Relaxed structures from a DFT study of Mg on Hf's site in HfO2 (P21/c)

They can include metastable forms and reference structures, such as a clean host or a free molecule. Learned potentials proposed many of the starting structures, and made any amorphous part.

A periodic cell (Hf23MgO48, charge +2), relaxed in DD-RSH-CAM:
72
Lattice="5.9776 -5.1817 -5.2301 5.9776 5.1817 -5.2301 3.3847 0 10.4407" pbc="T T T"
O 8.442 0.824 -7.043
Hf 10.14 -0.273 -6.761
Hf 7.277 2.372 -6.32
O 8.957 -1.851 -5.867
O 10.756 1.242 -5.289
O 6.133 3.817 -5.18
O 6.276 -1.309 -5.12
O 11.351 -1.238 -5.128
O 7.996 1.734 -4.4
Hf 9.938 -2.309 -4.098
Hf 9.64 2.869 -4.116
Hf 6.878 0.173 -3.713
Hf 12.043 0.245 -3.723
O 7.931 -3.34 -3.404
O 8.632 -0.893 -3.38
O 5.323 1.27 -2.743
O 10.456 1.366 -2.721
O 5.311 -3.934 -2.621
O 5.75 -1.36 -2.525
O 10.954 -1.288 -2.521
O 5.692 3.769 -2.493
O 7.958 -3.617 -2.138
O 12.83 0.981 -1.933
O 2.479 0.882 -1.79
O 7.652 0.876 -1.824
Hf 4.176 -0.192 -1.556
Hf 9.42 -0.083 -1.59
Hf 14.474 -0.238 -1.526
Hf 6.145 -2.799 -1.072
Hf 6.453 2.374 -1.133
O 3.022 -1.727 -0.784
O 7.998 -1.615 -0.832
O 8.123 3.579 -0.811
O 4.873 1.276 -0.121
O 10.047 1.3 -0.138
O 5.311 -1.267 0.091
O 10.357 -1.262 0.053
O 7.257 -3.616 0.501
O 12.392 1.623 0.738
O 7.209 1.716 0.744
Hf 8.909 -2.447 1.052
Hf 8.898 2.822 1.06
Mg 0.69 -0.102 1.47
Hf 6.044 0.227 1.476
Hf 11.124 0.211 1.496
O 7.687 -0.965 1.719
O 7.715 4.27 1.848
O 12.736 -0.994 1.878
O 2.566 -0.769 1.87
O 9.563 -3.863 2.426
O 9.554 1.322 2.451
O 4.527 1.357 2.468
O 9.985 -1.353 2.666
O 4.926 -1.311 2.723
O 10.032 3.843 2.694
O 6.793 0.883 3.347
Hf 3.456 -0.243 3.656
Hf 8.465 -0.202 3.672
Hf 10.614 -2.759 3.997
Hf 5.65 -2.788 4.139
Hf 5.608 2.374 4.126
O 7.339 -1.703 4.449
O 7.209 3.547 4.469
O 3.999 1.27 5.045
O 9.303 -3.917 5.097
O 9.117 1.193 5.084
O 4.508 -1.257 5.304
O 6.317 1.661 5.971
Hf 8.109 -2.448 6.304
Hf 8.021 2.769 6.301
Hf 5.173 0.166 6.728
O 6.848 -0.935 7.042
